Relaxed structures: FeVP2O8F2

One point defect at a time was put into FeVP2O8F2: O vacancy (site 3 of 4); F vacancy. The perfect cell has 28 atoms. Its lattice was held, and the atoms relaxed.

FeVP2O8F2 (P-1), spin-polarized, relaxed in r2SCAN (VASP):
{"group": "P-1", "cell": {"a": 4.972, "b": 5.124, "c": 7.23, "alpha": 69.37, "beta": 70.3, "gamma": 87.59}, "sites": [["F", "2i", 0.3581, 0.1853, 0.7442], ["Fe", "1a", 0, 0, 0], ["O", "2i", 0.141, 0.1231, 0.1784], ["O", "2i", 0.1617, 0.6497, 0.5773], ["O", "2i", 0.1823, 0.6515, 0.075], ["O", "2i", 0.3626, 0.3385, 0.3548], ["P", "2i", 0.1344, 0.3681, 0.2477], ["V", "1h", 0.5, 0.5, 0.5]]}

A neutral F vacancy in FeVP2O8F2 (P-1), 28-atom cell, spin-polarized, relaxed in r2SCAN (VASP):
27
Lattice="-4.8297 5.0507 0.0135 2.2697 -2.6481 6.3448 5.1138 5.1933 -0.0021" pbc="T T T"
Fe -0.073 5.091 0.155
O 1.165 3.587 0.439
O 1.378 8.655 0.542
O 1.237 1.124 1.097
O 1.174 6.193 1.116
P 1.326 2.556 1.536
F -1.231 4.73 1.585
F 3.947 5.054 1.572
P 1.463 7.59 1.614
O 2.736 2.74 2.201
O -2.339 2.375 2.374
O 0.285 2.829 2.646
O 0.344 8.002 2.677
V 3.784 4.02 2.973
V -1.215 3.707 3.2
O 2.115 -0.426 3.678
O 2.346 4.712 3.739
O -0.102 5.065 4.031
O 4.792 4.932 4.202
P 1.119 -0.089 4.807
F -1.232 2.698 4.798
P 1.208 5.095 4.789
O 1.286 1.366 5.175
O 1.474 6.497 5.271
O 1.282 -1.072 5.935
O 1.328 4.028 5.855
Fe -2.398 2.403 6.287

A neutral F vacancy in FeVP2O8F2 (P-1), 28-atom cell, spin-polarized, relaxed in PBEsol (VASP):
27
Lattice="-4.8894 5.1016 0.0044 2.3044 -2.6799 6.3764 5.1253 5.1961 -0.003" pbc="T T T"
Fe -0.072 5.116 0.165
O 1.146 3.613 0.459
O 1.345 8.717 0.484
O 1.235 1.12 1.1
O 1.194 6.236 1.103
P 1.312 2.56 1.55
F -1.215 4.77 1.648
F 3.94 5.065 1.582
P 1.422 7.66 1.58
O 2.717 2.747 2.239
O -2.353 2.49 2.331
O 0.306 8.05 2.642
O 0.235 2.831 2.653
V 3.793 4.025 2.979
V -1.243 3.732 3.21
O 2.172 -0.44 3.708
O 2.35 4.733 3.767
O -0.134 4.994 4.082
O 4.83 4.914 4.205
P 1.139 -0.104 4.834
F -1.293 2.715 4.758
P 1.215 5.077 4.824
O 1.3 1.359 5.207
O 1.413 6.503 5.298
O 1.341 4.009 5.904
O 1.309 -1.109 5.955
Fe -2.448 2.418 6.303
